Relaxed structures: BaBS3

In BaBS3, one Ba atom in 6 (10-fold site) was replaced by Sr, Y or La. All runs used one cell of 30 atoms, in which the atoms and the lattice relaxed.

BaBS3 (P1), relaxed in r2SCAN (our DFT code):
30
Lattice="-4.6933 -6.6257 -0.0179 1.7415 -3.6174 8.6923 -8.5934 6.813 0.0025" pbc="T T T"
S -7.131 -2.465 0.623
S -2.702 -2.527 0.628
S -6.866 4.223 0.636
S -6.85 -5.39 2.012
B -2.96 -3.765 1.967
B -7.389 -3.702 1.961
S -6.585 1.299 2.025
S -11.014 1.361 2.02
B -7.124 2.986 1.974
S -4.688 -1.297 2.945
S -9.117 -1.234 2.94
S -0.259 -1.359 2.951
S -3.884 -3.158 3.412
S -8.313 -3.095 3.407
S -8.048 3.593 3.419
Ba -2.769 -7.062 4.873
Ba -2.505 -0.373 4.886
Ba -6.934 -0.311 4.881
S -4.891 -5.231 6.512
S -9.055 1.52 6.52
S -4.627 1.457 6.525
S -4.828 -1.679 7.013
S -0.399 -1.741 7.018
S -9.257 -1.616 7.008
B -5.085 -6.67 7.598
B -4.821 0.018 7.61
B -9.25 0.081 7.605
Ba -2.728 -3.582 8.675
Ba 1.701 -3.644 8.68
Ba -7.157 -3.519 8.67

BaBS3 (P1), relaxed in BEEF-vdW (VASP):
30
Lattice="-4.7859 -6.721 0.0037 1.7109 -3.6519 8.733 -8.6656 6.8418 0.0321" pbc="T T T"
Ba -4.511 0.045 0.018
Ba -0.027 0.005 0.006
Ba -8.995 0.085 0.03
S -2.785 -2.585 0.635
S -7.269 -2.545 0.647
S -6.967 4.217 0.656
S -6.987 -5.474 2.049
B -7.527 -3.781 1.99
B -3.043 -3.821 1.978
B -7.225 2.981 1.999
S -11.168 1.327 2.069
S -6.684 1.287 2.057
S -0.269 -1.373 2.972
S -9.237 -1.292 2.996
S -4.753 -1.333 2.984
S -8.439 -3.17 3.448
S -3.956 -3.21 3.436
S -8.137 3.592 3.456
Ba -2.848 -7.154 4.907
Ba -7.03 -0.353 4.927
Ba -2.546 -0.393 4.915
S -4.989 -5.341 6.581
S -4.687 1.42 6.589
S -9.171 1.46 6.601
S -0.432 -1.763 7.058
S -9.399 -1.682 7.082
S -4.916 -1.722 7.07
B -5.21 -6.783 7.664
B -9.392 0.018 7.684
B -4.908 -0.022 7.672

BaBS3 (P1), relaxed in r2SCAN+rVV10+SOC (our DFT code):
30
Lattice="-4.5719 -6.508 -0.0277 1.7558 -3.582 8.6283 -8.5618 6.8269 0.0154" pbc="T T T"
S -2.671 -2.46 0.614
S -7.049 -2.354 0.61
S -6.855 4.26 0.633
S -6.681 -5.26 2.002
B -2.884 -3.695 1.964
B -7.262 -3.589 1.96
S -6.487 1.354 2.026
S -10.865 1.461 2.021
B -7.068 3.025 1.983
S -0.266 -1.364 2.926
S -4.644 -1.257 2.922
S -9.022 -1.151 2.918
S -3.814 -3.1 3.411
S -8.192 -2.994 3.407
S -7.998 3.62 3.43
Ba -2.667 -6.947 4.834
Ba -2.473 -0.333 4.858
Ba -6.85 -0.227 4.854
S -4.765 -5.086 6.44
S -4.571 1.528 6.464
S -8.949 1.635 6.46
S -0.374 -1.713 6.963
S -4.752 -1.607 6.959
S -9.13 -1.501 6.955
B -4.957 -6.523 7.53
B -9.141 0.198 7.549
B -4.763 0.092 7.553
Ba 1.708 -3.608 8.603
Ba -2.67 -3.502 8.599
Ba -7.048 -3.396 8.595

Sr substituting for Ba (10-fold site) in BaBS3 (P1), 1 in 6, relaxed in r2SCAN (our DFT code):
30
Lattice="-4.6652 -6.6595 -0.0254 1.7256 -3.6214 8.596 -8.4958 6.8139 -0.0039" pbc="T T T"
Ba -4.431 -0.004 -0.001
S -2.646 -2.556 0.627
S -6.963 -2.493 0.632
S -6.842 4.226 0.584
B -7.093 3.007 1.942
B -2.925 -3.803 1.952
B -7.292 -3.72 1.974
S -10.919 1.31 1.962
S -6.529 1.328 2.006
S -6.806 -5.421 2.055
S -0.342 -1.338 2.94
S -9.027 -1.231 2.879
S -4.515 -1.286 2.984
S -3.818 -3.199 3.411
S -8.233 -3.082 3.393
S -8.016 3.614 3.39
Ba -2.788 -7.073 4.796
Ba -6.838 -0.319 4.812
Sr -2.453 -0.399 4.851
S -4.979 -5.285 6.379
S -4.445 1.403 6.389
S -8.978 1.502 6.422
S -4.707 -1.709 6.906
S -0.504 -1.747 6.921
S -9.182 -1.641 6.89
B -5.11 -6.71 7.492
B -4.708 -0.009 7.492
B -9.158 0.052 7.5
Ba -7.071 -3.575 8.516
Ba 1.65 -3.619 8.584

Sr substituting for Ba (10-fold site) in BaBS3 (P1), 1 in 6, relaxed in PBEsol (our DFT code):
30
Lattice="-4.5843 -6.5454 -0.016 1.6957 -3.5711 8.4727 -8.3527 6.7001 -0.0111" pbc="T T T"
S -2.562 -2.491 0.642
S -6.815 -2.423 0.642
S -6.689 4.18 0.597
B -2.855 -3.75 1.949
S -10.722 1.245 1.942
B -6.956 2.946 1.934
S -6.676 -5.372 2.036
B -7.148 -3.665 1.967
S -6.403 1.263 1.985
S -8.894 -1.188 2.822
S -0.359 -1.291 2.88
S -4.465 -1.243 2.915
S -3.773 -3.147 3.388
S -8.109 -3.035 3.372
S -7.905 3.55 3.362
Ba -2.756 -6.974 4.751
Sr -2.433 -0.403 4.79
Ba -6.738 -0.328 4.757
S -4.901 -5.169 6.272
S -4.395 1.41 6.272
S -8.843 1.498 6.303
S -4.63 -1.705 6.788
S -0.494 -1.746 6.802
S -9.027 -1.645 6.775
B -5.02 -6.595 7.386
B -9.001 0.05 7.386
B -4.629 -0.005 7.38
Ba -2.652 -3.587 8.444
Ba 1.631 -3.581 8.434
Ba -6.942 -3.528 8.377

Sr substituting for Ba (10-fold site) in BaBS3 (P1), 1 in 6, relaxed in BEEF-vdW (VASP):
30
Lattice="-4.7487 -6.7425 -0.0111 1.7073 -3.6508 8.6554 -8.5611 6.8379 0.014" pbc="T T T"
Ba -4.474 0.002 0.029
Ba -0.071 0.022 0.007
S -7.067 -2.553 0.647
S -2.711 -2.605 0.634
S -6.915 4.221 0.6
B -2.995 -3.851 1.961
B -7.407 -3.782 1.991
S -11.056 1.281 2
S -6.616 1.316 2.037
B -7.174 3.001 1.96
S -6.925 -5.491 2.081
S -9.129 -1.282 2.928
S -0.341 -1.353 2.971
S -4.565 -1.317 3.026
S -3.878 -3.246 3.431
S -8.341 -3.149 3.422
S -8.086 3.61 3.421
Ba -2.854 -7.153 4.832
Ba -6.922 -0.359 4.858
Sr -2.484 -0.412 4.887
S -5.069 -5.377 6.451
S -9.083 1.45 6.497
S -4.501 1.367 6.461
S -4.793 -1.752 6.977
S -0.532 -1.765 6.981
S -9.312 -1.696 6.965
B -5.217 -6.806 7.563
B -9.284 0 7.578
B -4.785 -0.048 7.564
Ba -7.186 -3.626 8.609

Sr substituting for Ba (10-fold site) in BaBS3 (P1), 1 in 6, relaxed in HSE06 (our DFT code):
30
Lattice="-4.7397 -6.7181 -0.013 1.6952 -3.6287 8.5998 -8.4791 6.7671 -0.0027" pbc="T T T"
Ba -4.44 -0.018 0.019
Ba -0.07 0.013 -0.001
S -7.02 -2.563 0.642
S -2.688 -2.599 0.632
S -6.847 4.174 0.594
B -2.982 -3.841 1.948
B -7.115 2.958 1.941
B -7.363 -3.789 1.975
S -10.981 1.22 1.959
S -6.577 1.273 2.006
S -6.9 -5.495 2.056
S -9.06 -1.293 2.889
S -0.344 -1.332 2.941
S -4.523 -1.308 2.995
S -3.862 -3.229 3.405
S -8.287 -3.146 3.398
S -8.02 3.574 3.392
Ba -2.855 -7.122 4.795
Ba -6.87 -0.383 4.812
Sr -2.462 -0.412 4.851
S -5.05 -5.371 6.407
S -4.463 1.338 6.416
S -9.014 1.405 6.444
S -4.753 -1.767 6.916
S -0.523 -1.767 6.925
S -9.243 -1.73 6.898
B -5.193 -6.795 7.513
B -4.742 -0.074 7.51
B -9.208 -0.044 7.513
Ba -7.137 -3.643 8.535

Y substituting for Ba (10-fold site) in BaBS3 (P1), 1 in 6, spin-polarized, relaxed in r2SCAN (our DFT code):
30
Lattice="-4.5935 -6.6645 -0.058 1.777 -3.6384 8.412 -8.3956 6.8413 -0.0767" pbc="T T T"
Ba -4.385 -0.052 0
Ba -0.149 0.056 0.008
S -6.753 4.304 0.402
S -6.775 -2.527 0.541
S -2.544 -2.578 0.653
S -10.803 1.29 1.845
B -7.024 3.12 1.779
B -7.153 -3.693 1.921
S -6.47 1.435 1.868
B -2.839 -3.835 1.958
S -6.757 -5.422 2.065
S -8.869 -1.179 2.745
S -0.451 -1.289 2.959
S -4.19 -1.242 3.035
S -7.973 3.678 3.242
S -8.047 -2.99 3.335
S -3.698 -3.223 3.436
Ba -2.736 -7.108 4.714
Ba -6.67 -0.269 4.652
Y -2.362 -0.474 4.928
S -5.079 -5.363 6.011
S -4.192 1.379 5.97
S -8.846 1.504 6.193
S -4.383 -1.711 6.606
S -9.001 -1.649 6.65
S -0.572 -1.818 6.668
B -5.165 -6.758 7.201
B -4.402 0.012 7.169
B -8.977 0.042 7.267
Ba -6.936 -3.691 8.192

Y substituting for Ba (10-fold site) in BaBS3 (P1), 1 in 6, spin-polarized, relaxed in PBEsol (our DFT code):
30
Lattice="-4.5115 -6.5386 -0.0518 1.7382 -3.5714 8.2708 -8.2646 6.7251 -0.0601" pbc="T T T"
S -6.611 4.265 0.426
S -6.668 -2.466 0.561
S -2.467 -2.505 0.664
S -10.613 1.235 1.845
S -6.351 1.374 1.849
B -6.9 3.063 1.78
B -7.021 -3.64 1.937
B -2.758 -3.767 1.961
S -2.119 1.163 2.122
S -8.748 -1.135 2.71
S -0.458 -1.234 2.887
S -4.178 -1.2 2.952
S -7.874 3.61 3.225
S -7.921 -2.933 3.34
S -3.611 -3.144 3.441
Ba -6.584 -0.247 4.607
Ba -2.702 -6.989 4.662
Y -2.348 -0.454 4.794
S -4.996 -5.224 5.908
S -4.137 1.404 5.851
S -0.472 -5.2 6.14
S -0.586 -1.798 6.534
S -4.332 -1.68 6.479
S -8.865 -1.634 6.539
B -4.356 0.039 7.046
B -5.057 -6.622 7.087
B -8.843 0.059 7.157
Ba -6.825 -3.607 8.063
Ba -2.587 -3.661 8.23
Ba 1.591 -3.527 8.252

Y substituting for Ba (10-fold site) in BaBS3 (P1), 1 in 6, spin-polarized, relaxed in BEEF-vdW (VASP):
30
Lattice="-4.6775 -6.7542 -0.046 1.7848 -3.6864 8.5139 -8.4418 6.8598 -0.1067" pbc="T T T"
Ba -4.389 -0.029 0.04
Ba -0.12 0.052 0.013
S -6.779 4.286 0.41
S -6.849 -2.571 0.511
S -2.592 -2.632 0.66
S -10.931 1.245 1.839
B -7.078 3.097 1.785
B -7.242 -3.752 1.883
S -6.552 1.398 1.878
S -6.848 -5.484 2.02
B -2.901 -3.886 1.97
S -8.941 -1.227 2.764
S -0.458 -1.312 3.01
S -4.202 -1.262 3.093
S -8.141 -3.069 3.312
S -8.018 3.666 3.256
S -3.737 -3.265 3.464
Ba -6.733 -0.333 4.692
Ba -2.8 -7.199 4.763
Y -2.386 -0.548 5.042
S -5.2 -5.492 6.067
S -4.245 1.315 6.062
S -8.935 1.428 6.262
S -4.425 -1.782 6.697
S -9.103 -1.732 6.711
S -0.558 -1.854 6.754
B -5.237 -6.873 7.278
B -4.453 -0.055 7.263
B -9.073 -0.04 7.336
Ba -7.012 -3.768 8.298

Y substituting for Ba (10-fold site) in BaBS3 (P1), 1 in 6, spin-polarized, relaxed in HSE06 (our DFT code):
30
Lattice="-4.6811 -6.739 -0.0658 1.7685 -3.6402 8.4274 -8.3563 6.7806 -0.1044" pbc="T T T"
Ba -4.354 -0.049 0.022
Ba -0.128 0.048 0.012
S -6.685 4.243 0.407
S -6.831 -2.611 0.505
S -2.558 -2.624 0.653
S -10.867 1.173 1.801
S -6.522 1.347 1.831
B -7.013 3.05 1.759
B -2.895 -3.879 1.943
B -7.22 -3.774 1.879
S -6.846 -5.507 2.017
S -8.878 -1.248 2.734
S -4.164 -1.267 3.041
S -0.444 -1.289 2.967
S -7.951 3.618 3.218
S -8.09 -3.071 3.302
S -3.743 -3.258 3.416
Ba -6.679 -0.351 4.628
Ba -2.816 -7.162 4.706
Y -2.359 -0.506 4.968
S -5.188 -5.471 5.997
S -4.218 1.322 5.986
S -8.868 1.388 6.185
S -9.045 -1.752 6.63
S -4.367 -1.762 6.603
S -0.558 -1.841 6.672
B -5.278 -6.856 7.194
B -4.379 -0.048 7.182
B -8.998 -0.069 7.255
Ba -6.996 -3.806 8.19

La substituting for Ba (10-fold site) in BaBS3 (P1), 1 in 6, relaxed in r2SCAN (our DFT code):
30
Lattice="-4.6373 -6.6378 -0.0516 1.7693 -3.6146 8.4924 -8.4549 6.799 -0.0568" pbc="T T T"
S -6.737 4.253 0.49
S -6.885 -2.518 0.567
S -2.571 -2.541 0.658
B -7.025 3.037 1.835
B -7.217 -3.71 1.931
S -10.888 1.302 1.91
S -6.505 1.341 1.892
S -6.78 -5.435 2.023
B -2.856 -3.781 1.978
S -8.961 -1.227 2.809
S -0.343 -1.314 2.939
S -4.43 -1.252 2.976
S -7.955 3.613 3.299
S -8.1 -3.036 3.368
S -3.695 -3.137 3.475
Ba -6.803 -0.269 4.737
Ba -2.742 -7.068 4.781
La -2.427 -0.443 4.846
S -4.378 1.427 6.136
S -5.052 -5.289 6.158
S -0.501 -5.281 6.339
S -4.546 -1.687 6.697
S -0.525 -1.784 6.756
S -9.09 -1.639 6.758
B -5.122 -6.711 7.306
B -4.571 0.022 7.285
B -9.08 0.057 7.366
Ba -7.018 -3.641 8.343
Ba -2.662 -3.682 8.432
Ba 1.665 -3.622 8.455

La substituting for Ba (10-fold site) in BaBS3 (P1), 1 in 6, relaxed in PBEsol (our DFT code):
30
Lattice="-4.5661 -6.525 -0.0466 1.7302 -3.5502 8.3622 -8.3074 6.6712 -0.0505" pbc="T T T"
S -6.574 4.198 0.514
S -6.748 -2.459 0.576
S -2.478 -2.474 0.668
B -6.887 2.968 1.838
B -7.084 -3.663 1.926
S -10.699 1.224 1.891
S -6.387 1.265 1.878
B -2.778 -3.722 1.975
S -2.095 1.131 2.048
S -8.835 -1.189 2.762
S -0.358 -1.257 2.877
S -4.392 -1.215 2.908
S -7.842 3.541 3.283
S -7.984 -2.996 3.353
S -3.624 -3.073 3.467
Ba -2.725 -6.952 4.728
Ba -6.708 -0.282 4.688
La -2.412 -0.43 4.767
S -4.984 -5.164 6.046
S -4.332 1.436 6.027
S -0.522 -5.159 6.217
S -0.535 -1.773 6.632
S -4.49 -1.68 6.581
S -8.955 -1.644 6.647
B -5.054 -6.588 7.191
B -4.5 0.028 7.176
B -8.933 0.053 7.255
Ba -6.906 -3.59 8.204
Ba -2.628 -3.645 8.278
Ba 1.63 -3.582 8.29

La substituting for Ba (10-fold site) in BaBS3 (P1), 1 in 6, relaxed in BEEF-vdW (VASP):
30
Lattice="-4.7235 -6.729 -0.0384 1.7562 -3.6495 8.556 -8.5092 6.8208 -0.0515" pbc="T T T"
Ba -4.446 -0.046 -0.026
S -6.793 4.245 0.497
S -6.976 -2.588 0.572
S -2.631 -2.594 0.668
B -7.097 3.026 1.842
B -7.325 -3.783 1.937
S -11.015 1.265 1.938
S -6.593 1.319 1.904
S -6.898 -5.515 2.036
B -2.923 -3.833 1.991
S -9.055 -1.281 2.847
S -4.47 -1.278 3.015
S -0.354 -1.33 2.969
S -8.017 3.607 3.316
S -8.2 -3.109 3.386
S -3.755 -3.185 3.496
Ba -2.818 -7.159 4.82
Ba -6.881 -0.318 4.776
La -2.463 -0.481 4.91
S -5.167 -5.403 6.213
S -4.433 1.388 6.201
S -0.549 -5.367 6.407
S -0.538 -1.812 6.814
S -9.203 -1.708 6.827
S -4.6 -1.733 6.759
B -5.231 -6.823 7.371
B -9.192 -0.01 7.439
B -4.631 -0.021 7.35
Ba -7.119 -3.715 8.431
Ba 1.668 -3.631 8.542

La substituting for Ba (10-fold site) in BaBS3 (P1), 1 in 6, relaxed in r2SCAN+rVV10+SOC (our DFT code):
30
Lattice="-4.5436 -6.5423 -0.0542 1.768 -3.583 8.4385 -8.4097 6.7889 -0.0436" pbc="T T T"
S -6.705 4.268 0.499
S -6.795 -2.431 0.574
S -2.533 -2.487 0.653
B -7.114 -3.628 1.937
S -10.753 1.355 1.913
S -6.404 1.371 1.903
B -6.962 3.052 1.85
S -6.647 -5.344 2.022
B -2.798 -3.729 1.975
S -8.881 -1.167 2.791
S -0.343 -1.308 2.916
S -4.407 -1.224 2.951
S -7.907 3.617 3.31
S -8.018 -2.969 3.366
S -3.656 -3.098 3.468
Ba -6.737 -0.213 4.721
Ba -2.669 -6.974 4.757
La -2.406 -0.415 4.809
S -4.942 -5.165 6.114
S -4.338 1.471 6.093
S -0.455 -5.194 6.282
S -0.511 -1.758 6.71
S -8.986 -1.564 6.718
S -4.512 -1.643 6.66
B -4.531 0.067 7.246
B -5.021 -6.59 7.26
B -8.985 0.134 7.324
Ba -6.914 -3.539 8.284
Ba -2.629 -3.639 8.357
Ba 1.663 -3.593 8.381

La substituting for Ba (10-fold site) in BaBS3 (P1), 1 in 6, relaxed in HSE06 (our DFT code):
30
Lattice="-4.7 -6.6896 -0.0442 1.7566 -3.6267 8.4876 -8.4401 6.7621 -0.0727" pbc="T T T"
S -6.729 4.21 0.473
S -6.953 -2.587 0.563
S -2.612 -2.576 0.663
B -7.038 2.999 1.809
B -7.279 -3.772 1.925
S -10.936 1.232 1.897
S -6.554 1.293 1.865
S -6.859 -5.5 2.021
B -2.904 -3.811 1.976
S -8.975 -1.275 2.808
S -0.347 -1.311 2.934
S -4.417 -1.266 2.977
S -7.955 3.586 3.27
S -8.14 -3.086 3.365
S -3.734 -3.159 3.464
Ba -6.814 -0.327 4.719
Ba -2.8 -7.121 4.774
La -2.429 -0.469 4.871
S -4.386 1.377 6.126
S -5.117 -5.378 6.159
S -0.541 -5.338 6.353
S -0.528 -1.814 6.741
S -9.128 -1.719 6.744
S -4.544 -1.732 6.67
B -5.197 -6.798 7.305
B -4.566 -0.031 7.27
B -9.112 -0.031 7.358
Ba -7.067 -3.725 8.339
Ba -2.668 -3.692 8.439
Ba 1.668 -3.615 8.471
